Trigonal Ge2Bi2S5 from first principles

The starting structure is a calculated one, made by putting other elements into a structure from the Materials Project or the Crystallography Open Database and relaxing it with the learned potential PET-OMat.

Structure relaxed by r2SCAN+rVV10 in our DFT code. Also run on that structure: the hybrid HSE06 (our DFT code). Relaxed separately: rVV10 (our DFT code).

Computing times, on virtual CPUs of a shared AMD EPYC server
Method | k-points | One run
r2SCAN+rVV10 (our DFT code) | 7×7×2 | 26 s on 1 CPU
r2SCAN+rVV10 (VASP) | 7×7×2 | not given
rVV10 (our DFT code) | 7×7×2 | 20 s on 1 CPU
TPSS (VASP) | 7×7×2 | not given
mTASK (VASP) | 7×7×2 | not given
HSE06 (our DFT code) | 4×4×1 | 30 s on 1 CPU
One run is the wall time to compute the 9-atom cell from scratch, at fixed geometry with those k-points, plus any analysis of its bands, orbitals and charges, which differs between methods. Semilocal runs correct the energies, forces and stresses of HSE06 (our DFT code) for a coarse k-mesh, and a single run's time leaves them out.

Spin-orbit coupling is left out of the properties listed below, though the crystal holds Bi. The formation energy's elemental references include the S8 molecule. The HSE06 k-mesh is coarse, which can put its gap about 0.05 eV off. A review of the runs doubts the band gap from rVV10 (our DFT code), as a threshold in the analysis may have set a very small gap to zero, or decided whether a gap counts as direct.

The crystal is trigonal, P-3m1 (No. 164), with a = 3.924 Å, c = 15.664 Å. Its sites are S 1a (0, 0, 0), 2d (1/3, 2/3, 0.4097), 2d (2/3, 1/3, 0.1924); Ge 2d (1/3, 2/3, 0.0971); Bi 2c (0, 0, 0.3152). Ge has 6 S at 2.71 to 2.73 Å; Bi has 6 S at 2.71 to 2.97 Å.

At 0 K, rVV10 finds it unstable, with imaginary vibration at the zone centre (down to 89i cm⁻¹).

Property | r2SCAN+rVV10 | HSE06 | rVV10
Band gap (eV) | 0.71 | 0.97 | 0.64
Formation energy (eV/atom) | −0.364 | n/a | −0.440
Volume per atom (Å³) | 23.21 | n/a | 24.26
Bulk modulus (GPa) | n/a | n/a | 44
Harmonic-mean electron mass (m_e) | 0.231 | 0.226 | 0.218
Harmonic-mean hole mass (m_e) | 0.37 | 0.37 | n/a

In r2SCAN+rVV10 the gap is indirect; the valence edge is mainly S p and Ge s; the conduction edge is mainly Ge p, Bi p and S s. Local-orbital LDA in the program CP2K disagrees on the band gap, giving 0.23 eV. mTASK in the program VASP disagrees on the band gap, giving 1.28 eV.